Relaxed structures: In4Te2SeS

In In4Te2SeS, one In atom in 16 (site 1 of 4) was replaced by Al, Si or Sn. All runs used one cell of 32 atoms, in which the atoms and the lattice relaxed.

In4Te2SeS (R3m), relaxed in r2SCAN+D3(BJ)-ATM+SOC:
{"group": "R3m", "cell": {"a": 4.15, "c": 51.333}, "sites": [["In", "3a", 0, 0, 0.0486], ["In", "3a", 0, 0, 0.5066], ["In", "3a", 0, 0, 0.5608], ["In", "3a", 0, 0, 0.9943], ["S", "3a", 0, 0, 0.3084], ["Se", "3a", 0, 0, 0.9172], ["Te", "3a", 0, 0, 0.4105], ["Te", "3a", 0, 0, 0.8113]]}

Al substituting for In (site 1 of 4) in In4Te2SeS (R3m), 1 in 16, relaxed in r2SCAN+D3(BJ):
{"group": "R3m", "cell": {"a": 8.258, "c": 51.072}, "sites": [["Al", "3a", 0, 0, 0.0519], ["In", "3a", 0, 0, 0.5062], ["In", "3a", 0, 0, 0.5606], ["In", "3a", 0, 0, 0.9989], ["In", "9b", 0.0004, 0.5002, 0.5063], ["In", "9b", 0.0008, 0.5004, 0.5608], ["In", "9b", 0.0009, 0.5004, 0.9936], ["In", "9b", 0.007, 0.5035, 0.048], ["S", "3a", 0, 0, 0.3071], ["S", "9b", 0.1696, 0.3392, 0.6425], ["Se", "3a", 0, 0, 0.9176], ["Se", "9b", 0.1669, 0.3339, 0.2508], ["Te", "3a", 0, 0, 0.4118], ["Te", "3a", 0, 0, 0.8106], ["Te", "9b", 0.0005, 0.5002, 0.8107], ["Te", "9b", 0.1704, 0.3409, 0.7426]]}

Al substituting for In (site 1 of 4) in In4Te2SeS (R3m), 1 in 16, relaxed in rVV10:
{"group": "R3m", "cell": {"a": 8.452, "c": 50.448}, "sites": [["Al", "3a", 0, 0, 0.9471], ["In", "3a", 0, 0, 0.0015], ["In", "3a", 0, 0, 0.4385], ["In", "3a", 0, 0, 0.4946], ["In", "9b", 0.1667, 0.3334, 0.3409], ["In", "9b", 0.167, 0.3339, 0.8278], ["In", "9b", 0.1674, 0.3348, 0.7716], ["In", "9b", 0.1699, 0.3398, 0.2847], ["S", "3a", 0, 0, 0.6939], ["S", "9b", 0.0068, 0.5034, 0.6921], ["Se", "3a", 0, 0, 0.0807], ["Se", "9b", 0.0005, 0.5002, 0.0811], ["Te", "3a", 0, 0, 0.191], ["Te", "3a", 0, 0, 0.5869], ["Te", "9b", 0.0085, 0.5042, 0.5894], ["Te", "9b", 0.1669, 0.3338, 0.5241]]}

Al substituting for In (site 1 of 4) in In4Te2SeS (R3m), 1 in 16, relaxed in r2SCAN+D3(BJ)-ATM+SOC:
{"group": "R3m", "cell": {"a": 8.265, "c": 51.294}, "sites": [["Al", "3a", 0, 0, 0.9482], ["In", "3a", 0, 0, 0.0011], ["In", "3a", 0, 0, 0.4395], ["In", "3a", 0, 0, 0.4937], ["In", "9b", 0.1668, 0.3337, 0.8269], ["In", "9b", 0.1671, 0.3341, 0.7726], ["In", "9b", 0.1671, 0.3343, 0.3397], ["In", "9b", 0.1702, 0.3404, 0.2854], ["S", "3a", 0, 0, 0.6927], ["S", "9b", 0.0057, 0.5029, 0.6907], ["Se", "3a", 0, 0, 0.0826], ["Se", "9b", 0.0005, 0.5003, 0.0828], ["Te", "3a", 0, 0, 0.1891], ["Te", "3a", 0, 0, 0.5884], ["Te", "9b", 0.0076, 0.5038, 0.591], ["Te", "9b", 0.1669, 0.3338, 0.5224]]}

Si substituting for In (site 1 of 4) in In4Te2SeS (R3m), 1 in 16, relaxed in r2SCAN+D3(BJ):
{"group": "R3m", "cell": {"a": 8.265, "c": 50.828}, "sites": [["In", "3a", 0, 0, 0.0015], ["In", "3a", 0, 0, 0.4394], ["In", "3a", 0, 0, 0.494], ["In", "9b", 0.1672, 0.3345, 0.827], ["In", "9b", 0.1673, 0.3347, 0.7722], ["In", "9b", 0.1695, 0.339, 0.3403], ["In", "9b", 0.1746, 0.3492, 0.2857], ["S", "3a", 0, 0, 0.6941], ["S", "9b", 0.0078, 0.5039, 0.69], ["Se", "3a", 0, 0, 0.0818], ["Se", "9b", 0.0014, 0.5007, 0.0822], ["Si", "3a", 0, 0, 0.9481], ["Te", "3a", 0, 0, 0.1901], ["Te", "3a", 0, 0, 0.5864], ["Te", "9b", 0.0108, 0.5054, 0.5911], ["Te", "9b", 0.1673, 0.3347, 0.5228]]}

Si substituting for In (site 1 of 4) in In4Te2SeS (R3m), 1 in 16, relaxed in rVV10:
{"group": "R3m", "cell": {"a": 8.453, "c": 50.321}, "sites": [["In", "3a", 0, 0, 0.5053], ["In", "3a", 0, 0, 0.5615], ["In", "3a", 0, 0, 0.9978], ["In", "9b", 0.0019, 0.501, 0.5056], ["In", "9b", 0.0022, 0.5011, 0.5621], ["In", "9b", 0.004, 0.502, 0.9919], ["In", "9b", 0.0136, 0.5068, 0.0483], ["S", "3a", 0, 0, 0.305], ["S", "9b", 0.1709, 0.3418, 0.6419], ["Se", "3a", 0, 0, 0.92], ["Se", "9b", 0.1675, 0.335, 0.2527], ["Si", "3a", 0, 0, 0.0528], ["Te", "3a", 0, 0, 0.4146], ["Te", "3a", 0, 0, 0.808], ["Te", "9b", 0.0012, 0.5006, 0.8091], ["Te", "9b", 0.173, 0.3461, 0.7438]]}

Si substituting for In (site 1 of 4) in In4Te2SeS (R3m), 1 in 16, relaxed in r2SCAN+D3(BJ)-ATM+SOC:
{"group": "R3m", "cell": {"a": 8.274, "c": 51.066}, "sites": [["In", "3a", 0, 0, 0.5061], ["In", "3a", 0, 0, 0.5606], ["In", "3a", 0, 0, 0.9984], ["In", "9b", 0.0009, 0.5005, 0.5064], ["In", "9b", 0.0012, 0.5006, 0.561], ["In", "9b", 0.0054, 0.5027, 0.9932], ["In", "9b", 0.0154, 0.5077, 0.0476], ["S", "3a", 0, 0, 0.3062], ["S", "9b", 0.1702, 0.3404, 0.6434], ["Se", "3a", 0, 0, 0.9179], ["Se", "9b", 0.1673, 0.3345, 0.2509], ["Si", "3a", 0, 0, 0.0517], ["Te", "3a", 0, 0, 0.4133], ["Te", "3a", 0, 0, 0.8103], ["Te", "9b", 0.001, 0.5005, 0.8108], ["Te", "9b", 0.172, 0.3439, 0.742]]}

Sn substituting for In (site 1 of 4) in In4Te2SeS (R3m), 1 in 16, relaxed in r2SCAN+D3(BJ):
{"group": "R3m", "cell": {"a": 8.317, "c": 51.156}, "sites": [["In", "3a", 0, 0, 0.0098], ["In", "3a", 0, 0, 0.4386], ["In", "3a", 0, 0, 0.4931], ["In", "9b", 0.0005, 0.5002, 0.4389], ["In", "9b", 0.0021, 0.501, 0.0061], ["In", "9b", 0.1669, 0.3337, 0.8266], ["In", "9b", 0.1674, 0.3347, 0.2848], ["S", "3a", 0, 0, 0.6913], ["S", "9b", 0.173, 0.3459, 0.026], ["Se", "3a", 0, 0, 0.0824], ["Se", "9b", 0.1671, 0.3341, 0.4158], ["Sn", "3a", 0, 0, 0.9508], ["Te", "3a", 0, 0, 0.1887], ["Te", "3a", 0, 0, 0.5892], ["Te", "9b", 0.0002, 0.5001, 0.1885], ["Te", "9b", 0.169, 0.338, 0.9217]]}

Sn substituting for In (site 1 of 4) in In4Te2SeS (R3m), 1 in 16, relaxed in rVV10:
{"group": "R3m", "cell": {"a": 8.516, "c": 50.399}, "sites": [["In", "3a", 0, 0, 0.0133], ["In", "3a", 0, 0, 0.4376], ["In", "3a", 0, 0, 0.4939], ["In", "9b", 0.0009, 0.5005, 0.4379], ["In", "9b", 0.1668, 0.3336, 0.3399], ["In", "9b", 0.1674, 0.3348, 0.8276], ["In", "9b", 0.1683, 0.3365, 0.2836], ["S", "3a", 0, 0, 0.6927], ["S", "9b", 0.1742, 0.3483, 0.0269], ["Se", "3a", 0, 0, 0.0805], ["Se", "9b", 0.167, 0.334, 0.4141], ["Sn", "3a", 0, 0, 0.9518], ["Te", "3a", 0, 0, 0.1909], ["Te", "3a", 0, 0, 0.5867], ["Te", "9b", 0.0004, 0.5002, 0.1902], ["Te", "9b", 0.0008, 0.5004, 0.5872]]}

Sn substituting for In (site 1 of 4) in In4Te2SeS (R3m), 1 in 16, relaxed in r2SCAN+D3(BJ)-ATM+SOC:
{"group": "R3m", "cell": {"a": 8.323, "c": 51.359}, "sites": [["In", "3a", 0, 0, 0.507], ["In", "3a", 0, 0, 0.5613], ["In", "3a", 0, 0, 0.9905], ["In", "9b", 0.0003, 0.5002, 0.5068], ["In", "9b", 0.0012, 0.5006, 0.0484], ["In", "9b", 0.1669, 0.3338, 0.8944], ["In", "9b", 0.1679, 0.3359, 0.3273], ["S", "3a", 0, 0, 0.3089], ["S", "9b", 0.0127, 0.5063, 0.3075], ["Se", "3a", 0, 0, 0.9174], ["Se", "9b", 0.0008, 0.5004, 0.9173], ["Sn", "3a", 0, 0, 0.0493], ["Te", "3a", 0, 0, 0.4105], ["Te", "3a", 0, 0, 0.8115], ["Te", "9b", 0.0054, 0.5027, 0.4115], ["Te", "9b", 0.1668, 0.3336, 0.1451]]}
